Relaxed structures: TiSi4C5

Biaxial strain was applied to TiSi4C5 in the (0001) plane. Positive strain is tensile. Indices refer to the conventional cell of the ordered crystal (R3m). The atoms and the rest of the lattice relaxed, so that the only stress is the imposed one.

TiSi4C5 (R3m), relaxed in PBEsol (VASP):
{"group": "R3m", "cell": {"a": 3.113, "c": 38.72}, "sites": [["C", "3a", 0, 0, 0.1373], ["C", "3a", 0, 0, 0.3961], ["C", "3a", 0, 0, 0.6], ["C", "3a", 0, 0, 0.8686], ["C", "3a", 0, 0, 0.9984], ["Si", "3a", 0, 0, 0.0476], ["Si", "3a", 0, 0, 0.1859], ["Si", "3a", 0, 0, 0.6492], ["Si", "3a", 0, 0, 0.9176], ["Ti", "3a", 0, 0, 0.4493]]}

TiSi4C5 (R3m), -2% biaxial strain in the (0001) plane, relaxed in PBEsol (VASP):
{"group": "R3m", "cell": {"a": 3.051, "c": 38.98}, "sites": [["C", "3a", 0, 0, 0.1378], ["C", "3a", 0, 0, 0.3961], ["C", "3a", 0, 0, 0.6002], ["C", "3a", 0, 0, 0.8689], ["C", "3a", 0, 0, 0.9984], ["Si", "3a", 0, 0, 0.0472], ["Si", "3a", 0, 0, 0.186], ["Si", "3a", 0, 0, 0.6489], ["Si", "3a", 0, 0, 0.9175], ["Ti", "3a", 0, 0, 0.4489]]}

TiSi4C5 (R3m), -1% biaxial strain in the (0001) plane, relaxed in PBEsol (VASP):
{"group": "R3m", "cell": {"a": 3.082, "c": 38.849}, "sites": [["C", "3a", 0, 0, 0.0016], ["C", "3a", 0, 0, 0.1313], ["C", "3a", 0, 0, 0.3999], ["C", "3a", 0, 0, 0.6039], ["C", "3a", 0, 0, 0.8624], ["Si", "3a", 0, 0, 0.0825], ["Si", "3a", 0, 0, 0.351], ["Si", "3a", 0, 0, 0.8141], ["Si", "3a", 0, 0, 0.9526], ["Ti", "3a", 0, 0, 0.5509]]}

TiSi4C5 (R3m), +1% biaxial strain in the (0001) plane, relaxed in PBEsol (VASP):
{"group": "R3m", "cell": {"a": 3.145, "c": 38.589}, "sites": [["C", "3a", 0, 0, 0.137], ["C", "3a", 0, 0, 0.3962], ["C", "3a", 0, 0, 0.5999], ["C", "3a", 0, 0, 0.8684], ["C", "3a", 0, 0, 0.9984], ["Si", "3a", 0, 0, 0.0479], ["Si", "3a", 0, 0, 0.1858], ["Si", "3a", 0, 0, 0.6493], ["Si", "3a", 0, 0, 0.9176], ["Ti", "3a", 0, 0, 0.4495]]}

TiSi4C5 (R3m), +2% biaxial strain in the (0001) plane, relaxed in PBEsol (VASP):
{"group": "R3m", "cell": {"a": 3.176, "c": 38.459}, "sites": [["C", "3a", 0, 0, 0.1367], ["C", "3a", 0, 0, 0.3962], ["C", "3a", 0, 0, 0.5999], ["C", "3a", 0, 0, 0.8683], ["C", "3a", 0, 0, 0.9985], ["Si", "3a", 0, 0, 0.0481], ["Si", "3a", 0, 0, 0.1857], ["Si", "3a", 0, 0, 0.6494], ["Si", "3a", 0, 0, 0.9176], ["Ti", "3a", 0, 0, 0.4496]]}

TiSi4C5 (R3m), +2% biaxial strain in the (0001) plane, other dimensions held, relaxed in PBEsol (VASP):
{"group": "R3m", "cell": {"a": 3.176, "c": 38.712}, "sites": [["C", "3a", 0, 0, 0.1368], ["C", "3a", 0, 0, 0.3962], ["C", "3a", 0, 0, 0.5999], ["C", "3a", 0, 0, 0.8683], ["C", "3a", 0, 0, 0.9985], ["Si", "3a", 0, 0, 0.048], ["Si", "3a", 0, 0, 0.1857], ["Si", "3a", 0, 0, 0.6493], ["Si", "3a", 0, 0, 0.9176], ["Ti", "3a", 0, 0, 0.4496]]}
